Relaxed structures: TaAl5

A uniaxial stress strained TaAl5 along [0001]. Positive strain is tensile. The atoms and the rest of the lattice relaxed, so that the only stress is the imposed one.

TaAl5 (R-3c), +0.75% uniaxial strain along [0001], relaxed in PBEsol (Quantum ESPRESSO):
{"group": "R-3c", "cell": {"a": 5.0, "c": 26.645}, "sites": [["Al", "12c", 0, 0, 0.1699], ["Al", "18e", 0, 0.3439, 0.75], ["Ta", "6b", 0, 0, 0]]}

TaAl5 (R-3c), +1.5% uniaxial strain along [0001], relaxed in PBEsol (Quantum ESPRESSO):
{"group": "R-3c", "cell": {"a": 4.991, "c": 26.843}, "sites": [["Al", "12c", 0, 0, 0.1698], ["Al", "18e", 0, 0.3429, 0.25], ["Ta", "6b", 0, 0, 0]]}

TaAl5 (R-3c), +2.25% uniaxial strain along [0001], relaxed in PBEsol (Quantum ESPRESSO):
{"group": "R-3c", "cell": {"a": 4.982, "c": 27.042}, "sites": [["Al", "12c", 0, 0, 0.1698], ["Al", "18e", 0, 0.342, 0.25], ["Ta", "6b", 0, 0, 0]]}

TaAl5 (R-3c), +2.25% uniaxial strain along [0001], other dimensions held, relaxed in PBEsol (Quantum ESPRESSO):
{"group": "R-3c", "cell": {"a": 5.009, "c": 27.042}, "sites": [["Al", "12c", 0, 0, 0.1699], ["Al", "18e", 0, 0.3432, 0.75], ["Ta", "6b", 0, 0, 0]]}
